Relaxed structures: Cu2InGaS4

One point defect at a time was put into Cu2InGaS4: Cu vacancy (site 1 of 2); In-on-Cu antisite (site 2 of 2); Ga-on-In antisite. The perfect cell has 32 atoms. Its lattice was held, and the atoms relaxed.

A neutral Cu vacancy (site 1 of 2) in Cu2InGaS4 (I-4), 32-atom cell, relaxed in PBE (GPAW):
{"group": "I-4", "cell": {"a": 7.755, "c": 21.956}, "sites": [["Cu", "2a", 0, 0, 0], ["Cu", "2b", 0, 0, 0.5], ["Cu", "2c", 0, 0.5, 0.25], ["Cu", "8g", 0.2461, 0.7519, 0.874], ["Ga", "4e", 0, 0, 0.2466], ["Ga", "4f", 0, 0.5, 0.5004], ["In", "8g", 0.2445, 0.2495, 0.8725], ["S", "8g", 0.0136, 0.2497, 0.0598], ["S", "8g", 0.0139, 0.2488, 0.5603], ["S", "8g", 0.0149, 0.7505, 0.3095], ["S", "8g", 0.0156, 0.7459, 0.808]]}

A neutral In-on-Cu antisite (site 2 of 2) in Cu2InGaS4 (I-4), 32-atom cell, relaxed in PBE (GPAW):
{"group": "I-4", "cell": {"a": 7.755, "c": 21.956}, "sites": [["Cu", "2b", 0, 0, 0.5], ["Cu", "2c", 0, 0.5, 0.25], ["Cu", "2d", 0, 0.5, 0.75], ["Cu", "8g", 0.2421, 0.7514, 0.6272], ["Ga", "8g", 0.2398, 0.2421, 0.6297], ["In", "2a", 0, 0, 0], ["In", "4e", 0, 0, 0.2457], ["In", "4f", 0, 0.5, 0.5056], ["S", "8g", 0.0001, 0.2698, 0.8159], ["S", "8g", 0.0004, 0.7407, 0.074], ["S", "8g", 0.0011, 0.7747, 0.567], ["S", "8g", 0.0056, 0.2613, 0.3114]]}

A neutral Ga-on-In antisite in Cu2InGaS4 (I-4), 32-atom cell, relaxed in PBE (GPAW):
{"group": "I-4", "cell": {"a": 7.755, "c": 21.956}, "sites": [["Cu", "4e", 0, 0, 0.2474], ["Cu", "4f", 0, 0.5, 0.5007], ["Cu", "8g", 0.2459, 0.2478, 0.6234], ["Ga", "2b", 0, 0, 0.5], ["Ga", "8g", 0.2461, 0.2476, 0.3764], ["In", "2a", 0, 0, 0], ["In", "2c", 0, 0.5, 0.25], ["In", "2d", 0, 0.5, 0.75], ["S", "8g", 0.0002, 0.239, 0.8175], ["S", "8g", 0.0003, 0.2515, 0.5611], ["S", "8g", 0.0009, 0.2649, 0.0653], ["S", "8g", 0.0012, 0.7664, 0.3147]]}
